Crystal record: HfTi2Ge2 (P4/mbm)

The starting structure is a calculated one from the Alexandria database (agm003022987).

The geometry is from r2SCAN (our DFT code, 500 eV cutoff) under symmetry constraints. Single-point runs followed with the hybrid HSE06 (our DFT code). Values from PBEsol (our DFT code) and the machine-learned potential PET-OMAD-S follow a separate relaxation.

Computing times, on virtual CPUs of a shared AMD EPYC server
Method | k-points | One run
r2SCAN (our DFT code) | 5×5×10 | 56 s on 1 CPU
r2SCAN (GPAW) | 5×5×10 | not given
PBEsol (our DFT code) | 5×5×10 | 32 s on 1 CPU
r2SCAN+SOC (our DFT code) | 5×5×10 | 76 s on 2 CPUs
HSE06 (our DFT code) | 5×5×10 | 50 s on 8 CPUs
PET-OMAD-S | n/a | under 1 s on 1 CPU
One run is the wall time to compute the 10-atom cell from scratch, at fixed geometry with those k-points, plus any analysis of its bands, orbitals and charges, which differs between methods.

HSE06 tends to make a metal's bands too wide and its moments too large, so a GGA is often nearer to measurement. The density of states is a broadened average over interpolated bands, and can be 20% or more from the value at the Fermi level itself.

Property | r2SCAN | HSE06 | PBEsol | PET-OMAD-S
Formation energy (eV/atom) | −0.698 | n/a | −0.724 | −0.724
Volume per atom (Å³) | 16.89 | n/a | 16.48 | 16.47
Bulk modulus (GPa) | n/a | n/a | 141 | 127
Density of states at E_F (states/eV per atom) | 0.71 | 0.55 | 0.76 | n/a
Shear modulus (GPa) | n/a | n/a | 93 | 82
Debye temperature from elasticity (K) | n/a | n/a | 429 | 404
Highest phonon at Γ (cm⁻¹) | n/a | n/a | 305 | 291

It has no band gap in r2SCAN, and the states at the Fermi level are mainly Ti d and Hf d. It has none in HSE06 either.

At 0 K, PBEsol finds no imaginary vibration at the zone centre.

The crystal is tetragonal (P4/mbm). Its primitive cell in fractional coordinates:
a, b, c = 6.987, 6.987, 3.459 Å; α, β, γ = 90°, 90°, 90°
Ti 0.1686 0.6686 0.5
Ti 0.8314 0.3314 0.5
Ti 0.3314 0.1686 0.5
Ti 0.6686 0.8314 0.5
Ge 0.3696 0.8696 0
Ge 0.6304 0.1304 0
Ge 0.1304 0.3696 0
Ge 0.8696 0.6304 0
Hf 0 0 0
Hf 0.5 0.5 0